Relaxed structures: FeCoSi4

One point defect at a time was put into FeCoSi4: Fe vacancy; Co vacancy; Fe-on-Co antisite. The perfect cell has 24 atoms. Its lattice was held, and the atoms relaxed.

A neutral Fe vacancy in FeCoSi4 (R-3m), 24-atom cell, relaxed in PBE:
{"group": "R-3m", "cell": {"a": 7.604, "c": 18.591}, "sites": [["Co", "3a", 0, 0, 0], ["Co", "9e", 0, 0.5, 0], ["Fe", "9d", 0, 0.5, 0.5], ["Si", "6c", 0, 0, 0.1254], ["Si", "6c", 0, 0, 0.3763], ["Si", "18h", 0.0002, 0.5001, 0.3749], ["Si", "18h", 0.0046, 0.5023, 0.8755]]}

A neutral Co vacancy in FeCoSi4 (R-3m), 24-atom cell, relaxed in PBE:
{"group": "R-3m", "cell": {"a": 7.604, "c": 18.591}, "sites": [["Co", "9e", 0, 0.5, 0], ["Fe", "3b", 0, 0, 0.5], ["Fe", "9d", 0, 0.5, 0.5], ["Si", "6c", 0, 0, 0.129], ["Si", "6c", 0, 0, 0.3745], ["Si", "18h", 0.0001, 0.5, 0.875], ["Si", "18h", 0.0003, 0.5001, 0.6252]]}

A neutral Fe-on-Co antisite in FeCoSi4 (R-3m), 24-atom cell, relaxed in PBE:
{"group": "R-3m", "cell": {"a": 7.604, "c": 18.591}, "sites": [["Co", "9e", 0, 0.5, 0], ["Fe", "3a", 0, 0, 0], ["Fe", "3b", 0, 0, 0.5], ["Fe", "9d", 0, 0.5, 0.5], ["Si", "6c", 0, 0, 0.125], ["Si", "6c", 0, 0, 0.3748], ["Si", "18h", 0, 0.5, 0.6252], ["Si", "18h", 0.0004, 0.5002, 0.1251]]}
